Relaxed structures: PtAu4Cu3

In PtAu4Cu3, every Au atom was replaced by Pd or Hg. Each began in the structure of PtAu4Cu3, and the atoms and the lattice relaxed within its symmetry.

PtPd4Cu3 (Pmmm), relaxed in PBEsol:
{"group": "Pmmm", "cell": {"a": 3.702, "b": 3.853, "c": 7.581}, "sites": [["Cu", "1c", 0, 0, 0.5], ["Cu", "2r", 0, 0.5, 0.2533], ["Pd", "1f", 0.5, 0.5, 0], ["Pd", "1h", 0.5, 0.5, 0.5], ["Pd", "2s", 0.5, 0, 0.2576], ["Pt", "1a", 0, 0, 0]]}

PtPd4Cu3 (Pmmm), relaxed in HSE06:
{"group": "Pmmm", "cell": {"a": 3.719, "b": 3.874, "c": 7.748}, "sites": [["Cu", "1c", 0, 0, 0.5], ["Cu", "2r", 0, 0.5, 0.2517], ["Pd", "1f", 0.5, 0.5, 0], ["Pd", "1h", 0.5, 0.5, 0.5], ["Pd", "2s", 0.5, 0, 0.2576], ["Pt", "1a", 0, 0, 0]]}

PtHg4Cu3 (Pmmm), unstable to distortion according to a learned potential, relaxed in PBEsol:
{"group": "Pmmm", "cell": {"a": 3.5, "b": 4.29, "c": 8.621}, "sites": [["Cu", "1c", 0, 0, 0.5], ["Cu", "2r", 0, 0.5, 0.2497], ["Hg", "1f", 0.5, 0.5, 0], ["Hg", "1h", 0.5, 0.5, 0.5], ["Hg", "2s", 0.5, 0, 0.2596], ["Pt", "1a", 0, 0, 0]]}

PtHg4Cu3 (Pmmm), unstable to distortion according to a learned potential, relaxed in HSE06:
{"group": "Pmmm", "cell": {"a": 3.501, "b": 4.362, "c": 8.82}, "sites": [["Cu", "1c", 0, 0, 0.5], ["Cu", "2r", 0, 0.5, 0.2503], ["Hg", "1f", 0.5, 0.5, 0], ["Hg", "1h", 0.5, 0.5, 0.5], ["Hg", "2s", 0.5, 0, 0.2569], ["Pt", "1a", 0, 0, 0]]}

PtPd4Cu3 (Pmmm), held on the lattice of PtAu4Cu3, relaxed in r2SCAN:
{"group": "Pmmm", "cell": {"a": 3.789, "b": 4.016, "c": 7.933}, "sites": [["Cu", "1c", 0, 0, 0.5], ["Cu", "2r", 0, 0.5, 0.2504], ["Pd", "1f", 0.5, 0.5, 0], ["Pd", "1h", 0.5, 0.5, 0.5], ["Pd", "2s", 0.5, 0, 0.2572], ["Pt", "1a", 0, 0, 0]]}

PtPd4Cu3 (Pmmm), held on the lattice of PtAu4Cu3, relaxed in PBEsol:
{"group": "Pmmm", "cell": {"a": 3.787, "b": 3.968, "c": 7.851}, "sites": [["Cu", "1c", 0, 0, 0.5], ["Cu", "2r", 0, 0.5, 0.2507], ["Pd", "1f", 0.5, 0.5, 0], ["Pd", "1h", 0.5, 0.5, 0.5], ["Pd", "2s", 0.5, 0, 0.2562], ["Pt", "1a", 0, 0, 0]]}

PtPd4Cu3 (Pmmm), held on the lattice of PtAu4Cu3, relaxed in HSE06:
{"group": "Pmmm", "cell": {"a": 3.875, "b": 4.006, "c": 7.873}, "sites": [["Cu", "1c", 0, 0, 0.5], ["Cu", "2r", 0, 0.5, 0.2487], ["Pd", "1f", 0.5, 0.5, 0], ["Pd", "1h", 0.5, 0.5, 0.5], ["Pd", "2s", 0.5, 0, 0.2566], ["Pt", "1a", 0, 0, 0]]}
